Relaxed structures: CuGa4MnSe8

Biaxial strain was applied to CuGa4MnSe8 in the (0001) plane. Positive strain is tensile. Indices refer to the conventional cell of the ordered crystal (R3m). On the cubic axes of the simpler crystal in which Mn and Ga aren't told apart, (0001) is of the type {111}. The atoms and the rest of the lattice relaxed, so that the only stress is the imposed one.

CuGa4MnSe8 (R3m), spin-polarized, relaxed in PBEsol:
{"group": "R3m", "cell": {"a": 7.476, "c": 18.189}, "sites": [["Cu", "3a", 0, 0, 0], ["Ga", "3a", 0, 0, 0.7512], ["Ga", "9b", 0.0169, 0.5084, 0.8784], ["Mn", "3a", 0, 0, 0.372], ["Se", "3a", 0, 0, 0.1307], ["Se", "3a", 0, 0, 0.6166], ["Se", "9b", 0.0284, 0.5142, 0.1263], ["Se", "9b", 0.1752, 0.3504, 0.9606]]}

CuGa4MnSe8 (R3m), +1.5% biaxial strain in the (0001) plane, spin-polarized, relaxed in PBEsol:
{"group": "R3m", "cell": {"a": 7.588, "c": 18.007}, "sites": [["Cu", "3a", 0, 0, 0.9982], ["Ga", "3a", 0, 0, 0.7523], ["Ga", "9b", 0.0175, 0.5088, 0.8785], ["Mn", "3a", 0, 0, 0.3722], ["Se", "3a", 0, 0, 0.1305], ["Se", "3a", 0, 0, 0.6163], ["Se", "9b", 0.0282, 0.5141, 0.1268], ["Se", "9b", 0.1754, 0.3508, 0.9605]]}

CuGa4MnSe8 (R3m), +1.5% biaxial strain in the (0001) plane, spin-polarized, relaxed in r2SCAN:
{"group": "R3m", "cell": {"a": 7.656, "c": 18.22}, "sites": [["Cu", "3a", 0, 0, 0.9974], ["Ga", "3a", 0, 0, 0.7526], ["Ga", "9b", 0.0195, 0.5098, 0.8786], ["Mn", "3a", 0, 0, 0.3725], ["Se", "3a", 0, 0, 0.1306], ["Se", "3a", 0, 0, 0.6174], ["Se", "9b", 0.0211, 0.5106, 0.1288], ["Se", "9b", 0.1742, 0.3485, 0.958]]}

CuGa4MnSe8 (R3m), +1.5% biaxial strain in the (0001) plane, spin-polarized, relaxed in HSE06:
{"group": "R3m", "cell": {"a": 7.671, "c": 18.269}, "sites": [["Cu", "3a", 0, 0, 0.9972], ["Ga", "3a", 0, 0, 0.7524], ["Ga", "9b", 0.0211, 0.5105, 0.8786], ["Mn", "3a", 0, 0, 0.373], ["Se", "3a", 0, 0, 0.1313], ["Se", "3a", 0, 0, 0.6169], ["Se", "9b", 0.0202, 0.5101, 0.1299], ["Se", "9b", 0.1747, 0.3495, 0.9569]]}

CuGa4MnSe8 (R3m), +3% biaxial strain in the (0001) plane, spin-polarized, relaxed in PBEsol:
{"group": "R3m", "cell": {"a": 7.7, "c": 17.826}, "sites": [["Cu", "3a", 0, 0, 0.9967], ["Ga", "3a", 0, 0, 0.7532], ["Ga", "9b", 0.0181, 0.5091, 0.8784], ["Mn", "3a", 0, 0, 0.3725], ["Se", "3a", 0, 0, 0.1304], ["Se", "3a", 0, 0, 0.6159], ["Se", "9b", 0.0284, 0.5142, 0.1271], ["Se", "9b", 0.1758, 0.3515, 0.9605]]}

CuGa4MnSe8 (R3m), +3% biaxial strain in the (0001) plane, spin-polarized, relaxed in r2SCAN:
{"group": "R3m", "cell": {"a": 7.769, "c": 18.057}, "sites": [["Cu", "3a", 0, 0, 0.9959], ["Ga", "3a", 0, 0, 0.7532], ["Ga", "9b", 0.0207, 0.5103, 0.8786], ["Mn", "3a", 0, 0, 0.3729], ["Se", "3a", 0, 0, 0.1303], ["Se", "3a", 0, 0, 0.6171], ["Se", "9b", 0.0206, 0.5103, 0.1291], ["Se", "9b", 0.1748, 0.3495, 0.958]]}

CuGa4MnSe8 (R3m), +3% biaxial strain in the (0001) plane, spin-polarized, relaxed in HSE06:
{"group": "R3m", "cell": {"a": 7.785, "c": 18.098}, "sites": [["Cu", "3a", 0, 0, 0.9954], ["Ga", "3a", 0, 0, 0.7529], ["Ga", "9b", 0.0227, 0.5113, 0.8787], ["Mn", "3a", 0, 0, 0.3736], ["Se", "3a", 0, 0, 0.1309], ["Se", "3a", 0, 0, 0.6165], ["Se", "9b", 0.0194, 0.5097, 0.1302], ["Se", "9b", 0.1754, 0.3508, 0.957]]}

CuGa4MnSe8 (R3m), +4.5% biaxial strain in the (0001) plane, spin-polarized, relaxed in PBEsol:
{"group": "R3m", "cell": {"a": 7.812, "c": 17.651}, "sites": [["Cu", "3a", 0, 0, 0.9954], ["Ga", "3a", 0, 0, 0.7541], ["Ga", "9b", 0.0188, 0.5094, 0.8784], ["Mn", "3a", 0, 0, 0.3727], ["Se", "3a", 0, 0, 0.1302], ["Se", "3a", 0, 0, 0.6156], ["Se", "9b", 0.0287, 0.5143, 0.1274], ["Se", "9b", 0.1762, 0.3525, 0.9604]]}

CuGa4MnSe8 (R3m), +4.5% biaxial strain in the (0001) plane, spin-polarized, relaxed in r2SCAN:
{"group": "R3m", "cell": {"a": 7.883, "c": 17.9}, "sites": [["Cu", "3a", 0, 0, 0.9946], ["Ga", "3a", 0, 0, 0.7538], ["Ga", "9b", 0.0219, 0.511, 0.8786], ["Mn", "3a", 0, 0, 0.3734], ["Se", "3a", 0, 0, 0.13], ["Se", "3a", 0, 0, 0.6168], ["Se", "9b", 0.0202, 0.5101, 0.1294], ["Se", "9b", 0.1754, 0.3508, 0.9581]]}

CuGa4MnSe8 (R3m), +4.5% biaxial strain in the (0001) plane, spin-polarized, relaxed in HSE06:
{"group": "R3m", "cell": {"a": 7.898, "c": 17.936}, "sites": [["Cu", "3a", 0, 0, 0.9938], ["Ga", "3a", 0, 0, 0.7532], ["Ga", "9b", 0.0244, 0.5122, 0.8787], ["Mn", "3a", 0, 0, 0.3743], ["Se", "3a", 0, 0, 0.1305], ["Se", "3a", 0, 0, 0.616], ["Se", "9b", 0.0186, 0.5093, 0.1306], ["Se", "9b", 0.1762, 0.3523, 0.957]]}

CuGa4MnSe8 (R3m), +4.5% biaxial strain in the (0001) plane, other dimensions held, spin-polarized, relaxed in PBEsol:
{"group": "R3m", "cell": {"a": 7.812, "c": 18.189}, "sites": [["Cu", "3a", 0, 0, 0.9981], ["Ga", "3a", 0, 0, 0.7518], ["Ga", "9b", 0.0191, 0.5095, 0.8785], ["Mn", "3a", 0, 0, 0.3727], ["Se", "3a", 0, 0, 0.1311], ["Se", "3a", 0, 0, 0.6152], ["Se", "9b", 0.0288, 0.5144, 0.1274], ["Se", "9b", 0.1767, 0.3533, 0.9601]]}

CuGa4MnSe8 (R3m), +4.5% biaxial strain in the (0001) plane, other dimensions held, spin-polarized, relaxed in r2SCAN:
{"group": "R3m", "cell": {"a": 7.883, "c": 18.389}, "sites": [["Cu", "3a", 0, 0, 0.9965], ["Ga", "3a", 0, 0, 0.7527], ["Ga", "9b", 0.022, 0.511, 0.8787], ["Mn", "3a", 0, 0, 0.373], ["Se", "3a", 0, 0, 0.1309], ["Se", "3a", 0, 0, 0.6172], ["Se", "9b", 0.021, 0.5105, 0.1293], ["Se", "9b", 0.1757, 0.3515, 0.9575]]}

CuGa4MnSe8 (R3m), +4.5% biaxial strain in the (0001) plane, other dimensions held, spin-polarized, relaxed in HSE06:
{"group": "R3m", "cell": {"a": 7.898, "c": 18.446}, "sites": [["Cu", "3a", 0, 0, 0.9958], ["Ga", "3a", 0, 0, 0.7524], ["Ga", "9b", 0.0244, 0.5122, 0.8787], ["Mn", "3a", 0, 0, 0.3737], ["Se", "3a", 0, 0, 0.1316], ["Se", "3a", 0, 0, 0.6167], ["Se", "9b", 0.0197, 0.5099, 0.1305], ["Se", "9b", 0.1766, 0.3532, 0.9562]]}
